Relaxed structures: Sn3Ge2SiN8

In Sn3Ge2SiN8, one Ge atom in 4 was replaced by Al, Ga or Bi. All runs used one cell of 28 atoms, in which the atoms and the lattice relaxed.

Sn3Ge2SiN8 (Imm2), relaxed in r2SCAN (VASP):
{"group": "Imm2", "cell": {"a": 6.047, "b": 6.109, "c": 8.567}, "sites": [["Ge", "4c", 0.2449, 0.5, 0.3726], ["N", "4c", 0.2355, 0.5, 0.1453], ["N", "4c", 0.2436, 0.5, 0.6195], ["N", "4d", 0, 0.2438, 0.8699], ["N", "4d", 0, 0.2815, 0.3711], ["Si", "2b", 0, 0.5, 0.7441], ["Sn", "2a", 0, 0, 0.5029], ["Sn", "4d", 0, 0.2487, 0.1231]]}

Sn3Ge2SiN8 (Imm2), relaxed in PBE (VASP):
{"group": "Imm2", "cell": {"a": 6.107, "b": 6.169, "c": 8.652}, "sites": [["Ge", "4c", 0.2447, 0.5, 0.3725], ["N", "4c", 0.2352, 0.5, 0.1452], ["N", "4c", 0.2431, 0.5, 0.62], ["N", "4d", 0, 0.2443, 0.8698], ["N", "4d", 0, 0.2816, 0.3708], ["Si", "2b", 0, 0.5, 0.7444], ["Sn", "2a", 0, 0, 0.503], ["Sn", "4d", 0, 0.2486, 0.123]]}

Al substituting for Ge in Sn3Ge2SiN8 (Imm2), 1 in 4, relaxed in r2SCAN (VASP):
28
Lattice="-6.0429 0 -0.0202 0 -6.1037 0 0.0287 0 8.5478" pbc="T T T"
Sn -3.011 -3.052 0.009
N -4.498 0 0.998
N -1.563 0 1.013
Sn -0.017 -4.582 1.07
Sn -0.017 -1.522 1.07
N -4.623 -3.052 1.22
N -1.431 -3.052 1.233
Si -3.035 0 2.112
N -3.012 -4.558 3.139
N -3.012 -1.546 3.139
N 0.01 -4.383 3.179
Ge -4.567 -3.052 3.177
Al -1.484 -3.052 3.184
N 0.01 -1.721 3.179
Sn -5.998 0 4.255
Sn -2.983 -4.569 5.299
N -4.546 -3.052 5.282
N -1.438 -3.052 5.301
Sn -2.983 -1.535 5.299
N -4.415 0 5.508
N -1.559 0 5.509
Si 0.012 -3.052 6.359
N -2.996 -4.773 7.431
N -6.015 -4.62 7.416
N -6.015 -1.483 7.416
N -2.996 -1.331 7.431
Ge -4.476 0 7.451
Ge -1.51 0 7.455

Al substituting for Ge in Sn3Ge2SiN8 (Imm2), 1 in 4, relaxed in PBE (VASP):
28
Lattice="-6.1027 0 -0.0207 0 -6.1624 0 0.0294 0 8.6274" pbc="T T T"
Sn -3.039 -3.081 0.011
N -4.539 0 1.012
N -1.58 0 1.026
Sn -0.019 -4.626 1.079
Sn -0.019 -1.536 1.079
N -4.67 -3.081 1.232
N -1.446 -3.081 1.249
Si -3.063 0 2.135
N -3.036 -4.604 3.166
N 0.006 -4.422 3.208
Ge -4.617 -3.081 3.209
Al -1.502 -3.081 3.214
N 0.006 -1.74 3.208
N -3.036 -1.559 3.166
Sn -6.057 0 4.293
Sn -3.012 -4.613 5.346
N -4.593 -3.081 5.334
N -1.447 -3.081 5.346
Sn -3.012 -1.55 5.346
N -4.457 0 5.558
N -1.575 0 5.559
Si 0.011 -3.081 6.419
N -3.025 -4.819 7.497
N -6.076 -4.66 7.483
N -6.076 -1.502 7.483
N -3.025 -1.343 7.497
Ge -4.518 0 7.521
Ge -1.525 0 7.523

Ga substituting for Ge in Sn3Ge2SiN8 (Imm2), 1 in 4, spin-polarized, relaxed in r2SCAN (VASP):
28
Lattice="-6.0447 0 -0.0245 0 -6.1299 0 0.0347 0 8.5738" pbc="T T T"
Sn -3.018 -3.065 -0.005
N -4.503 0 0.981
N -1.564 0 1.021
Sn -0.012 -4.604 1.063
Sn -0.012 -1.526 1.063
N -4.621 -3.065 1.221
N -1.417 -3.065 1.194
Si -3.047 0 2.089
N -3.057 -4.601 3.151
N -5.997 -4.426 3.157
Ge -4.561 -3.065 3.177
Ga -1.487 -3.065 3.193
N -5.997 -1.704 3.157
N -3.057 -1.529 3.151
Sn -5.989 0 4.285
Sn -2.983 -4.589 5.325
N -4.541 -3.065 5.296
Sn -2.983 -1.541 5.325
N -1.448 -3.065 5.369
N -4.406 0 5.532
N -1.56 0 5.521
Si 0.024 -3.065 6.391
N -6.006 -4.644 7.434
N -6.006 -1.486 7.434
N -2.99 -4.797 7.453
N -2.99 -1.333 7.453
Ge -4.47 0 7.473
Ge -1.503 0 7.473

Ga substituting for Ge in Sn3Ge2SiN8 (Imm2), 1 in 4, spin-polarized, relaxed in PBE (VASP):
28
Lattice="-6.1098 0 -0.0262 0 -6.1928 0 0.0372 0 8.6504" pbc="T T T"
Sn -3.055 -3.096 -0.004
N -4.547 0 0.993
N -1.581 0 1.032
Sn -0.012 -4.652 1.072
Sn -0.012 -1.541 1.072
N -4.676 -3.096 1.234
N -1.433 -3.096 1.201
Si -3.078 0 2.113
N -3.088 -4.653 3.176
N -6.066 -4.468 3.182
Ge -4.619 -3.096 3.211
Ga -1.506 -3.096 3.218
N -6.066 -1.725 3.182
N -3.088 -1.54 3.176
Sn -6.051 0 4.32
N -4.588 -3.096 5.343
Sn -3.012 -4.637 5.368
N -1.459 -3.096 5.421
Sn -3.012 -1.556 5.368
N -4.45 0 5.579
N -1.575 0 5.57
Si 0.027 -3.096 6.45
N -3.02 -4.848 7.517
N -6.064 -4.687 7.497
N -6.064 -1.506 7.497
N -3.02 -1.345 7.517
Ge -4.514 0 7.538
Ge -1.519 0 7.541

Bi substituting for Ge in Sn3Ge2SiN8 (Imm2), 1 in 4, spin-polarized, relaxed in r2SCAN (VASP):
28
Lattice="-6.1418 0 -0.0055 0 -6.1978 0 0.0078 0 8.6951" pbc="T T T"
Sn -6.103 -4.67 1.021
N -1.381 -3.099 1.046
Sn -6.103 -1.528 1.021
N -4.572 0 0.963
N -1.58 0 1.051
N -4.671 -3.099 1.247
Si -3.142 0 2.101
N -3.235 -4.745 3.224
N -6.016 -4.536 3.177
Ge -4.655 -3.099 3.222
Bi -1.579 -3.099 3.236
N -6.016 -1.662 3.177
N -3.235 -1.452 3.224
Sn -6.085 0 4.398
N -4.627 -3.099 5.387
Sn -3.086 -4.656 5.46
Sn -3.086 -1.542 5.46
N -1.615 0 5.596
N -1.518 -3.099 5.657
N -4.506 0 5.651
Si -6.127 -3.099 6.55
N -3.067 -4.867 7.575
N -6.085 -4.705 7.562
N -6.085 -1.493 7.562
N -3.067 -1.331 7.575
Ge -4.563 0 7.596
Ge -1.567 0 7.598
Sn -3.068 -3.099 8.643

Bi substituting for Ge in Sn3Ge2SiN8 (Imm2), 1 in 4, spin-polarized, relaxed in PBE (VASP):
28
Lattice="-6.2024 0 -0.0069 0 -6.2621 0 0.0098 0 8.7785" pbc="T T T"
Sn -6.164 -4.717 1.029
Sn -6.164 -1.545 1.029
N -4.616 0 0.973
N -1.395 -3.131 1.057
N -1.598 0 1.059
N -4.72 -3.131 1.26
Si -3.172 0 2.12
N -3.261 -4.802 3.25
N -6.078 -4.581 3.206
N -6.078 -1.681 3.206
N -3.261 -1.46 3.25
Ge -4.705 -3.131 3.254
Bi -1.6 -3.131 3.268
Sn -6.143 0 4.438
N -4.669 -3.131 5.438
Sn -3.114 -4.704 5.512
Sn -3.114 -1.558 5.512
N -1.523 -3.131 5.71
N -4.546 0 5.702
N -1.63 0 5.653
Si -6.185 -3.131 6.615
N -3.097 -4.917 7.645
N -6.14 -4.747 7.632
N -6.14 -1.515 7.632
N -3.097 -1.345 7.645
Ge -4.608 0 7.667
Ge -1.585 0 7.674
Sn -3.097 -3.131 8.727
